Computed properties of PbSbSe2I (C2/m)

This crystal was modelled from CdSbSe2I (C2/m) by replacing Cd by Pb.

Method
The geometry is from HSE06 (VASP, 450 eV cutoff) under symmetry constraints. Single-point runs followed with the hybrid B3PW91 (VASP). Values from r2SCAN (VASP) and the machine-learned potential SevenNet-0 follow a separate relaxation.

Computing times, on virtual CPUs of a shared AMD EPYC server
Method | k-points | One run
HSE06 (VASP) | 4×4×2 | 19 min on 16 CPUs
r2SCAN (VASP) | 7×7×3 | 4.6 min on 16 CPUs
MGGAC (VASP) | 7×7×3 | 4.6 min on 4 CPUs
B3PW91 (VASP) | 4×4×2 | 11 min on 16 CPUs
SevenNet-0 | n/a | under 1 s on 1 CPU
One run is the wall time to compute the 10-atom cell from scratch, at fixed geometry with those k-points, plus any analysis of its bands, orbitals and charges, which differs between methods. Semilocal runs correct the energies, forces and stresses of HSE06 (VASP) for a coarse k-mesh, and a single run's time leaves them out.

The B3PW91 k-mesh misses a band edge, which was reached by a step of 0.14 eV along the r2SCAN bands. Spin-orbit coupling is left out of the properties listed below, though the crystal holds I, Pb and Sb. The formation energy's elemental references include the I2 molecule. B3PW91 is Becke's global hybrid of three parameters, with PW91 correlation. The HSE06 k-mesh is coarse, which can put its gap about 0.05 eV off.

Structure
{"space_group": "C2/m (No. 12)", "abc_angstrom": [14.513, 4.194, 10.948], "angles": [90, 92.66, 90], "sites": [["Se", "4i", 0.099, 0, 0.7602], ["Se", "4i", 0.6533, 0, 0.0502], ["Pb", "2a", 0, 0, 0], ["Pb", "2c", 0, 0, 0.5], ["Sb", "4i", 0.2865, 0, 0.1713], ["I", "4i", 0.3612, 0, 0.6087]]}

Sb has 5 Se at 2.62 to 3.11 Å.

Properties
Band gap (eV): HSE06 gives 1.34, r2SCAN gives 0.99, B3PW91 gives 1.73
Formation energy (eV/atom): HSE06 gives −0.467, r2SCAN gives −0.527, SevenNet-0 gives −0.463
Volume per atom (Å³): HSE06 gives 33.28, r2SCAN gives 33.36, SevenNet-0 gives 34.62

In HSE06 the gap is indirect.

Stability
At 0 K, SevenNet-0 finds a vibration that is very soft or unstable.